TaHfN (P31m)

This crystal was derived from TaNbN (P31m; itself made from Ta2N by substitution) by replacing Nb by Hf.

Method
Structure relaxed by r2SCAN in the program VASP. Relaxed separately: the machine-learned potential PET-OMAD-S.

Computing times, on virtual CPUs of a shared Intel Xeon server
Method | k-points | One run
r2SCAN (VASP) | 7×7×6 | not given
r2SCAN (GPAW) | 7×7×6 | 6 min on 8 CPUs
SCAN (VASP) | 7×7×6 | not given
PET-OMAD-S | n/a | under 1 s on 1 CPU
One run is the wall time to compute the 9-atom cell from scratch, at fixed geometry with those k-points, plus any analysis of its bands, orbitals and charges, which differs between methods.

The density of states is a broadened average over interpolated bands, and can be 20% or more from the value at the Fermi level itself.

Structure
The crystal is trigonal (P31m). Its primitive cell in JSON:
{"lattice_angstrom": [[5.4218, 0.0, 0.0], [-2.7109, 4.6954, 0.0], [0.0, 0.0, 4.9948]], "species": ["N", "N", "N", "Hf", "Hf", "Hf", "Ta", "Ta", "Ta"], "fractional": [[0.6667, 0.3333, 0.5058], [0.3333, 0.6667, 0.5058], [0.0, 0.0, 0.9926], [0.3346, 0.3346, 0.2464], [0.0, 0.6654, 0.2464], [0.6654, 0.0, 0.2464], [0.6646, 0.6646, 0.7522], [0.0, 0.3354, 0.7522], [0.3354, 0.0, 0.7522]]}

Properties
Property | Method and value
Formation energy (eV/atom) | r2SCAN gives −1.254, PET-OMAD-S gives −1.262
Volume per atom (Å³) | r2SCAN gives 14.13, PET-OMAD-S gives 13.96
Bulk modulus (GPa) | PET-OMAD-S gives 219
Density of states at E_F (states/eV per atom) | r2SCAN gives 0.33

It has no band gap in r2SCAN, and the states at the Fermi level are mainly Ta d and Hf d.

Stability
At 0 K, PET-OMAD-S finds no imaginary vibration in a supercell of 72 atoms.